Relaxed structures: Ga4SnO8

Biaxial strain was applied to Ga4SnO8 in the (100) plane. Positive strain is tensile. Indices refer to the conventional cell of the ordered crystal (C2/m). The atoms and the rest of the lattice relaxed, so that the only stress is the imposed one.

Ga4SnO8 (C2/m), +1.5% biaxial strain in the (100) plane, relaxed in PBE (VASP):
{"group": "C2/m", "cell": {"a": 12.206, "b": 3.185, "c": 9.872, "beta": 124.08}, "sites": [["Ga", "4i", 0.0385, 0.5, 0.7124], ["Ga", "4i", 0.2391, 0, 0.6323], ["O", "4i", 0.0644, 0.5, 0.9196], ["O", "4i", 0.1052, 0, 0.6875], ["O", "4i", 0.1449, 0.5, 0.4593], ["O", "4i", 0.1723, 0, 0.2303], ["Sn", "2a", 0, 0, 0]]}

Ga4SnO8 (C2/m), +3% biaxial strain in the (100) plane, relaxed in PBE (VASP):
{"group": "C2/m", "cell": {"a": 12.082, "b": 3.232, "c": 10.018, "beta": 124.72}, "sites": [["Ga", "4i", 0.0424, 0.5, 0.718], ["Ga", "4i", 0.2386, 0, 0.6305], ["O", "4i", 0.0662, 0.5, 0.9222], ["O", "4i", 0.107, 0, 0.6908], ["O", "4i", 0.1437, 0.5, 0.4578], ["O", "4i", 0.1722, 0, 0.2327], ["Sn", "2a", 0, 0, 0]]}

Ga4SnO8 (C2/m), +4.5% biaxial strain in the (100) plane, relaxed in PBE (VASP):
{"group": "C2/m", "cell": {"a": 11.964, "b": 3.279, "c": 10.165, "beta": 125.37}, "sites": [["Ga", "4i", 0.0463, 0.5, 0.7231], ["Ga", "4i", 0.2381, 0, 0.6289], ["O", "4i", 0.0679, 0.5, 0.9245], ["O", "4i", 0.1087, 0, 0.6941], ["O", "4i", 0.1426, 0.5, 0.4562], ["O", "4i", 0.1722, 0, 0.2348], ["Sn", "2a", 0, 0, 0]]}

Ga4SnO8 (C2/m), +4.5% biaxial strain in the (100) plane, other dimensions held, relaxed in PBE (VASP):
{"group": "C2/m", "cell": {"a": 12.51, "b": 3.279, "c": 10.164, "beta": 124.64}, "sites": [["Ga", "4i", 0.0367, 0.5, 0.7115], ["Ga", "4i", 0.2395, 0, 0.634], ["O", "4i", 0.0559, 0.5, 0.9136], ["O", "4i", 0.103, 0, 0.6885], ["O", "4i", 0.1461, 0.5, 0.4585], ["O", "4i", 0.175, 0, 0.2301], ["Sn", "2a", 0, 0, 0]]}
